SrAuZn2Ga (I4mm)

This crystal was built from BaAuZn2Ga (I4mm) by replacing Ba by Sr.

Method
Structure relaxed by r2SCAN in a DFT program. Relaxed separately: PBEsol.

Computing times, on virtual CPUs of a shared Intel Xeon server
Method | k-points | One run
r2SCAN | 8×8×8 | 70 s on 1 CPU
PBEsol | 8×8×8 | 66 s on 1 CPU
r2SCAN+rVV10+SOC | 8×8×8 | 3.5 min on 1 CPU
HSE06 | 7×7×7 | 96 s on 4 CPUs
One run is the wall time to compute the 5-atom cell from scratch, at fixed geometry with those k-points, plus any analysis of its bands, orbitals and charges, which differs between methods.

The plasma energy is the unscreened one, from the bands' slopes on the Fermi surface, which was sampled on a fine grid of its own, and not on the k-mesh. It is not the plasmon's energy, which is shifted by transitions between bands. Among metals that have been measured, Drude fits to optical data mostly come within 10% of such values for simple and noble metals. They are up to about 40% lower for transition metals and their compounds, and lower still for strongly correlated ones. The mean over directions is a root mean square. Spin-orbit coupling can matter with Au: in tests on metals with 5d elements, it lowered the plasma energy by 5% typically and 17% at most. The product ρλ of resistivity and mean free path follows from the Fermi surface alone, which was sampled on a fine grid of its own, and not on the k-mesh. It assumes one mean free path λ for all electrons, and gives neither ρ nor λ by itself. The smaller it is, the less resistivity a thin film's or wire's surfaces add. As a guide to real films it is rough: among metals that have been measured, fits to resistivity against thickness match it for some, and are larger for most, at times tenfold. The mean over directions is a harmonic one. Spin-orbit coupling can matter with Au: in tests on W and Pt, it raised ρλ by 10 to 25%.

Structure
The crystal is tetragonal (I4mm). Its primitive cell in extended XYZ format, in Å:
5
Lattice="-4.4026 0 0 0 4.4026 0 2.2013 -2.2013 -5.3367" pbc="T T T"
Zn -2.201 0 -2.719
Zn 0 2.201 -2.719
Ga 0 0 -4.007
Sr 0 0 -0.013
Au -2.201 2.201 -1.258

Properties
Property | Method and value
Formation energy (eV/atom) | r2SCAN gives −0.486, PBEsol gives −0.435
Volume per atom (Å³) | r2SCAN gives 20.69, PBEsol gives 20.22
Drude plasma energy (mean over directions), in eV | r2SCAN gives 5.50, PBEsol gives 5.58
Resistivity times mean free path, ρλ (mean over directions), in 10⁻¹⁶ Ω m² | r2SCAN gives 13.0, PBEsol gives 12.1

It has no band gap in r2SCAN. It has none in HSE06 either.

Stability
At 0 K, the machine-learned potential MACE-MPA-0 finds no imaginary vibration in a supercell of 40 atoms.